Crystal record: SrPbSe2 (R-3m)

SrPbSe2 was modelled from CaPbSe2 (R-3m; itself made from PbSe by substitution) by replacing Ca by Sr.

Method
VASP relaxed the cell in PBEsol, with PBE PAW potentials (Se, Sr_sv, Pb_d), a 450 eV cutoff, Gaussian smearing of 0.02 eV. That geometry also served for the hybrid HSE06@PBE (GPAW) and r2SCAN (GPAW). A copy was also relaxed with the machine-learned potential MACE-MPA-0.

Computing times, on virtual CPUs of a shared server
Method | k-points | One run
PBEsol (VASP) | 8×8×8 | not given
r2SCAN (GPAW) | 8×8×8 | 11 min on 2 CPUs
HSE06@PBE (GPAW) | 5×5×5 | 8.4 min on 2 CPUs
MACE-MPA-0 | n/a | under 1 s on 1 CPU
One run is the wall time to compute the 4-atom cell from scratch, at fixed geometry with those k-points, plus any analysis of its bands, orbitals and charges, which differs between methods.

The HSE06@PBE k-mesh misses a band edge, which was reached by a step of 0.14 eV along the PBEsol bands. Spin-orbit coupling is left out of the properties listed below, though the crystal holds Pb.

Structure
The crystal is trigonal, R-3m (No. 166, hexagonal axes), with a = 4.357 Å, c = 21.427 Å. Its sites are Sr 3a (0, 0, 0); Se 6c (0, 0, 0.2499); Pb 3b (0, 0, 1/2). Sr has 6 Se at 3.09 Å; Pb has 6 Se at 3.08 Å.

Properties
Property | Method and value
Band gap (eV) | PBEsol gives 1.37, HSE06@PBE gives 2.04, r2SCAN gives 1.86
Formation energy (eV/atom) | PBEsol gives −1.286, MACE-MPA-0 gives −1.310
Volume per atom (Å³) | PBEsol gives 29.35, MACE-MPA-0 gives 30.96
Bulk modulus (GPa) | PBEsol gives 49, MACE-MPA-0 gives 41
Harmonic-mean electron mass (m_e) | PBEsol gives 0.202
Harmonic-mean hole mass (m_e) | PBEsol gives 0.32
Shear modulus (GPa) | PBEsol gives 28, MACE-MPA-0 gives 24

In PBEsol the gap is direct; the valence edge is mainly Se p and Pb s; the conduction edge is mainly Pb p and Se s.

Stability
At 0 K, PBEsol finds no imaginary vibration at the zone centre.